Relaxed structures: MgAl2SnO6

In MgAl2SnO6, every Mg atom was replaced by Ca or Sr. Each began in the structure of MgAl2SnO6, and the atoms and the lattice relaxed within its symmetry.

MgAl2SnO6 (P-3m1), relaxed in HSE06+D3 (VASP):
{"group": "P-3m1", "cell": {"a": 3.07, "c": 13.749}, "sites": [["Al", "2d", "1/3", "2/3", 0.2027], ["Mg", "1a", 0, 0, 0], ["O", "2c", 0, 0, 0.2424], ["O", "2d", "1/3", "2/3", 0.0799], ["O", "2d", "1/3", "2/3", 0.4251], ["Sn", "1b", 0, 0, 0.5]]}

MgAl2SnO6 (P-3m1), relaxed in rev-vdW-DF2 (VASP):
{"group": "P-3m1", "cell": {"a": 3.107, "c": 13.543}, "sites": [["Al", "2d", "1/3", "2/3", 0.2074], ["Mg", "1a", 0, 0, 0], ["O", "2c", 0, 0, 0.2471], ["O", "2d", "1/3", "2/3", 0.0813], ["O", "2d", "1/3", "2/3", 0.422], ["Sn", "1b", 0, 0, 0.5]]}

MgAl2SnO6 (P-3m1), relaxed in vdW-DF3-opt2 (Quantum ESPRESSO):
{"group": "P-3m1", "cell": {"a": 3.111, "c": 13.445}, "sites": [["Al", "2d", "1/3", "2/3", 0.209], ["Mg", "1a", 0, 0, 0], ["O", "2c", 0, 0, 0.2487], ["O", "2d", "1/3", "2/3", 0.0818], ["O", "2d", "1/3", "2/3", 0.4213], ["Sn", "1b", 0, 0, 0.5]]}

MgAl2SnO6 (P-3m1), relaxed in LDA (SIESTA) (doubtful: it relaxed to a cell whose proportions differ from the given one's by over 8%):
{"group": "P-3m1", "cell": {"a": 3.098, "c": 12.82}, "sites": [["Al", "2d", "1/3", "2/3", 0.2159], ["Mg", "1a", 0, 0, 0], ["O", "2c", 0, 0, 0.2561], ["O", "2d", "1/3", "2/3", 0.0838], ["O", "2d", "1/3", "2/3", 0.4182], ["Sn", "1b", 0, 0, 0.5]]}

CaAl2SnO6 (P-3m1), unstable to distortion according to a learned potential, relaxed in rev-vdW-DF2 (VASP):
{"group": "P-3m1", "cell": {"a": 3.373, "c": 11.671}, "sites": [["Al", "2d", "1/3", "2/3", 0.2545], ["Ca", "1a", 0, 0, 0], ["O", "2c", 0, 0, 0.2879], ["O", "2d", "1/3", "2/3", 0.1083], ["O", "2d", "1/3", "2/3", 0.4263], ["Sn", "1b", 0, 0, 0.5]]}

CaAl2SnO6 (P-3m1), unstable to distortion according to a learned potential, relaxed in r2SCAN+D3(BJ) (VASP):
{"group": "P-3m1", "cell": {"a": 3.349, "c": 11.549}, "sites": [["Al", "2d", "1/3", "2/3", 0.2564], ["Ca", "1a", 0, 0, 0], ["O", "2c", 0, 0, 0.2899], ["O", "2d", "1/3", "2/3", 0.11], ["O", "2d", "1/3", "2/3", 0.4274], ["Sn", "1b", 0, 0, 0.5]]}

CaAl2SnO6 (P-3m1), unstable to distortion according to a learned potential, relaxed in vdW-DF3-opt2 (Quantum ESPRESSO):
{"group": "P-3m1", "cell": {"a": 3.366, "c": 11.703}, "sites": [["Al", "2d", "1/3", "2/3", 0.2534], ["Ca", "1a", 0, 0, 0], ["O", "2c", 0, 0, 0.2869], ["O", "2d", "1/3", "2/3", 0.1074], ["O", "2d", "1/3", "2/3", 0.4257], ["Sn", "1b", 0, 0, 0.5]]}

SrAl2SnO6 (P-3m1), unstable to distortion according to a learned potential, relaxed in HSE06+D3 (VASP):
{"group": "P-3m1", "cell": {"a": 3.459, "c": 11.439}, "sites": [["Al", "2d", "1/3", "2/3", 0.2696], ["O", "2c", 0, 0, 0.3019], ["O", "2d", "1/3", "2/3", 0.1224], ["O", "2d", "1/3", "2/3", 0.4338], ["Sn", "1b", 0, 0, 0.5], ["Sr", "1a", 0, 0, 0]]}

SrAl2SnO6 (P-3m1), unstable to distortion according to a learned potential, relaxed in rev-vdW-DF2 (VASP):
{"group": "P-3m1", "cell": {"a": 3.49, "c": 11.582}, "sites": [["Al", "2d", "1/3", "2/3", 0.2677], ["O", "2c", 0, 0, 0.2993], ["O", "2d", "1/3", "2/3", 0.1206], ["O", "2d", "1/3", "2/3", 0.432], ["Sn", "1b", 0, 0, 0.5], ["Sr", "1a", 0, 0, 0]]}

SrAl2SnO6 (P-3m1), unstable to distortion according to a learned potential, relaxed in r2SCAN+D3(BJ) (VASP):
{"group": "P-3m1", "cell": {"a": 3.455, "c": 11.518}, "sites": [["Al", "2d", "1/3", "2/3", 0.2688], ["O", "2c", 0, 0, 0.3005], ["O", "2d", "1/3", "2/3", 0.1222], ["O", "2d", "1/3", "2/3", 0.4327], ["Sn", "1b", 0, 0, 0.5], ["Sr", "1a", 0, 0, 0]]}

SrAl2SnO6 (P-3m1), unstable to distortion according to a learned potential, relaxed in vdW-DF3-opt2 (Quantum ESPRESSO):
{"group": "P-3m1", "cell": {"a": 3.486, "c": 11.584}, "sites": [["Al", "2d", "1/3", "2/3", 0.2669], ["O", "2c", 0, 0, 0.2987], ["O", "2d", "1/3", "2/3", 0.1197], ["O", "2d", "1/3", "2/3", 0.4316], ["Sn", "1b", 0, 0, 0.5], ["Sr", "1a", 0, 0, 0]]}

SrAl2SnO6 (P-3m1), unstable to distortion according to a learned potential, relaxed in LDA (SIESTA):
{"group": "P-3m1", "cell": {"a": 3.463, "c": 11.417}, "sites": [["Al", "2d", "1/3", "2/3", 0.2658], ["O", "2c", 0, 0, 0.2974], ["O", "2d", "1/3", "2/3", 0.1177], ["O", "2d", "1/3", "2/3", 0.4312], ["Sn", "1b", 0, 0, 0.5], ["Sr", "1a", 0, 0, 0]]}
